Cu4Cd4Bi (Immm)

This crystal was modelled from Pd4Au4Bi (I4/mmm) by replacing Au by Cd, then replacing Pd by Cu.

Structure relaxed by r2SCAN in a DFT program. Relaxed separately: PBEsol.

Computing times, on virtual CPUs of a shared AMD EPYC server
Method | k-points | One run
r2SCAN | 9×9×9 | 2 min on 2 CPUs
PBEsol | 9×9×9 | 2.1 min on 2 CPUs
HSE06 | 9×9×9 | 85 s on 16 CPUs
One run is the wall time to compute the 9-atom cell from scratch, at fixed geometry with those k-points, plus any analysis of its bands, orbitals and charges, which differs between methods.

The cell's proportions changed by 24% as it relaxed. A machine-learned potential finds that this structure, once disturbed, distorts and gains at least 27 meV per atom. The density of states is a broadened average over interpolated bands, and can be 20% or more from the value at the Fermi level itself.

data_Cu4Cd4Bi
_symmetry_space_group_name_H-M 'Immm'
_symmetry_Int_Tables_number 71
_cell_length_a 3.341
_cell_length_b 9.433
_cell_length_c 10.098
_cell_angle_alpha 90
_cell_angle_beta 90
_cell_angle_gamma 90
loop_
_atom_site_label
_atom_site_fract_x
_atom_site_fract_y
_atom_site_fract_z
Cu1 0 0.3055 0.3219
Cd1 0 0 0.3088
Cd2 0 0.3321 0
Bi1 0 0 0

Property | r2SCAN | PBEsol
Formation energy (eV/atom) | 0.154 | 0.128
Volume per atom (Å³) | 17.68 | 17.22
Bulk modulus (GPa) | n/a | 88
Density of states at E_F (states/eV per atom) | 0.23 | 0.23
Highest phonon at Γ (cm⁻¹) | n/a | 176

It has no band gap in r2SCAN. It has none in HSE06 either. The machine-learned potential PET-OMat-S has no result, as it relaxes the crystal to another structure.

In r2SCAN it is unstable against its elements.